PbZn4S4Te (R3m)

This crystal was modelled from MgZn4S4Te (R3m; itself made from ZnS by substitution) by replacing Mg by Pb.

Method
We optimised the atoms and lattice with plane-wave r2SCAN in our DFT code, keeping the symmetry. For comparison we relaxed it with the hybrid HSE06 (our DFT code) and PBEsol (our DFT code).

Computing times, on virtual CPUs of a shared AMD EPYC server
Method | k-points | One run
r2SCAN (our DFT code) | 7×7×7 | 3 min on 1 CPU
PBEsol (our DFT code) | 7×7×7 | 95 s on 1 CPU
B1WC (VASP) | 4×4×4 | not given
HSE06 (our DFT code) | 4×4×4 | 2.4 min on 2 CPUs
One run is the wall time to compute the 10-atom cell from scratch, at fixed geometry with those k-points, plus any analysis of its bands, orbitals and charges, which differs between methods. Semilocal runs correct the energies, forces and stresses of HSE06 (our DFT code) for a coarse k-mesh, and a single run's time leaves them out.

A machine-learned potential finds that this structure, once disturbed, distorts and gains at least 37 meV per atom. Spin-orbit coupling is left out of the properties listed below, though the crystal holds Pb and Te. The formation energy's elemental references include the S8 molecule. The HSE06 k-mesh is coarse, which can put its gap about 0.05 eV off.

Properties
Property | r2SCAN | HSE06 | PBEsol
Band gap (eV) | 0.28 | 0.80 | 0.00
Formation energy (eV/atom) | −0.722 | −0.702 | −0.564
Volume per atom (Å³) | 23.84 | 24.24 | 23.30
Harmonic-mean electron mass (m_e) | n/a | 0.774 | n/a
Harmonic-mean hole mass (m_e) | n/a | 0.35 | n/a

TM in the program VASP has no result, as its relaxation didn't settle in 14 steps. mBJ in the program VASP has no result, as it failed a test of convergence.

Stability
At 0 K, r2SCAN finds a vibration that is very soft or unstable.

Structure
The crystal is trigonal (R3m). Its primitive cell in POSCAR format:
PbZn4S4Te
1.0
1.9871 3.4417 0
-1.9871 3.4417 0
0 -2.2945 17.4277
Pb S Zn Te
1 4 4 1
Direct
0.0037 0.0037 0.011
0.3082 0.3082 0.9246
0.5127 0.5127 0.5382
0.788 0.788 0.364
0.0629 0.0629 0.1887
0.2637 0.2637 0.791
0.8583 0.8583 0.5749
0.4671 0.4671 0.4012
0.7425 0.7425 0.2275
0.9097 0.9097 0.729